Relaxed structures: SnSiGe2

In SnSiGe2, a fraction x of the Si atoms was replaced by Pb. Every composition used one cell of 8 atoms with 2 of these sites, and the atoms and the lattice relaxed.

SnSiGe2 (Pm), relaxed in r2SCAN (our DFT code):
{"group": "Pm", "cell": {"a": 6.784, "b": 4.105, "c": 7.133, "beta": 90.02}, "sites": [["Ge", "1a", 0.5745, 0, 0.3537], ["Ge", "1a", 0.9392, 0, 0.3439], ["Ge", "1b", 0.0488, 0.5, 0.1795], ["Ge", "1b", 0.5471, 0.5, 0.8142], ["Si", "1a", 0.0816, 0, 0.6528], ["Si", "1a", 0.4327, 0, 0.6616], ["Sn", "1b", 0.4379, 0.5, 0.1701], ["Sn", "1b", 0.9383, 0.5, 0.8243]]}

SnSiGe2 (Pm), relaxed in PBEsol (our DFT code):
{"group": "Pm", "cell": {"a": 6.763, "b": 4.1, "c": 7.122, "beta": 90.04}, "sites": [["Ge", "1a", 0.5747, 0, 0.3545], ["Ge", "1a", 0.9397, 0, 0.3437], ["Ge", "1b", 0.0481, 0.5, 0.1788], ["Ge", "1b", 0.5467, 0.5, 0.8143], ["Si", "1a", 0.0818, 0, 0.6527], ["Si", "1a", 0.4328, 0, 0.6623], ["Sn", "1b", 0.4379, 0.5, 0.1702], ["Sn", "1b", 0.9382, 0.5, 0.8235]]}

SnSiGe2 (Pm), relaxed in LDA (CP2K):
{"group": "Pm", "cell": {"a": 6.68, "b": 4.045, "c": 7.019, "beta": 90.03}, "sites": [["Ge", "1a", 0.5743, 0, 0.3524], ["Ge", "1a", 0.9391, 0, 0.3428], ["Ge", "1b", 0.0494, 0.5, 0.179], ["Ge", "1b", 0.5478, 0.5, 0.8153], ["Si", "1a", 0.0804, 0, 0.6535], ["Si", "1a", 0.4331, 0, 0.6621], ["Sn", "1b", 0.4378, 0.5, 0.1702], ["Sn", "1b", 0.9382, 0.5, 0.8246]]}

Sn2PbSiGe4 (Pm), relaxed in PBEsol (our DFT code):
{"group": "Pm", "cell": {"a": 7.0, "b": 4.245, "c": 7.343, "beta": 90.05}, "sites": [["Ge", "1a", 0.5867, 0, 0.3284], ["Ge", "1a", 0.9416, 0, 0.335], ["Ge", "1b", 0.0574, 0.5, 0.1806], ["Ge", "1b", 0.561, 0.5, 0.84], ["Pb", "1a", 0.4285, 0, 0.6608], ["Si", "1a", 0.0477, 0, 0.6507], ["Sn", "1b", 0.4391, 0.5, 0.174], ["Sn", "1b", 0.938, 0.5, 0.8304]]}

Sn2PbSiGe4 (Pm), relaxed in LDA (CP2K):
{"group": "Pm", "cell": {"a": 6.882, "b": 4.173, "c": 7.218, "beta": 90.05}, "sites": [["Ge", "1a", 0.5845, 0, 0.3298], ["Ge", "1a", 0.9406, 0, 0.3354], ["Ge", "1b", 0.0572, 0.5, 0.1802], ["Ge", "1b", 0.5601, 0.5, 0.838], ["Pb", "1a", 0.4303, 0, 0.6614], ["Si", "1a", 0.0505, 0, 0.6518], ["Sn", "1b", 0.4393, 0.5, 0.173], ["Sn", "1b", 0.9374, 0.5, 0.8303]]}

SnPbGe2 (Pm), relaxed in PBEsol (our DFT code):
{"group": "Pm", "cell": {"a": 7.207, "b": 4.299, "c": 7.697, "beta": 90.12}, "sites": [["Ge", "1a", 0.5821, 0, 0.68], ["Ge", "1a", 0.9294, 0, 0.6897], ["Ge", "1b", 0.0559, 0.5, 0.8195], ["Ge", "1b", 0.5605, 0.5, 0.1476], ["Pb", "1a", 0.0545, 0, 0.3556], ["Pb", "1a", 0.4625, 0, 0.3417], ["Sn", "1b", 0.4302, 0.5, 0.826], ["Sn", "1b", 0.9249, 0.5, 0.1399]]}

SnPbGe2 (Pm), relaxed in LDA (CP2K):
{"group": "Pm", "cell": {"a": 7.055, "b": 4.251, "c": 7.483, "beta": 90.11}, "sites": [["Ge", "1a", 0.5804, 0, 0.6775], ["Ge", "1a", 0.9307, 0, 0.6852], ["Ge", "1b", 0.0552, 0.5, 0.8199], ["Ge", "1b", 0.5606, 0.5, 0.1535], ["Pb", "1a", 0.0559, 0, 0.3508], ["Pb", "1a", 0.4579, 0, 0.3401], ["Sn", "1b", 0.4316, 0.5, 0.8272], ["Sn", "1b", 0.9276, 0.5, 0.1457]]}
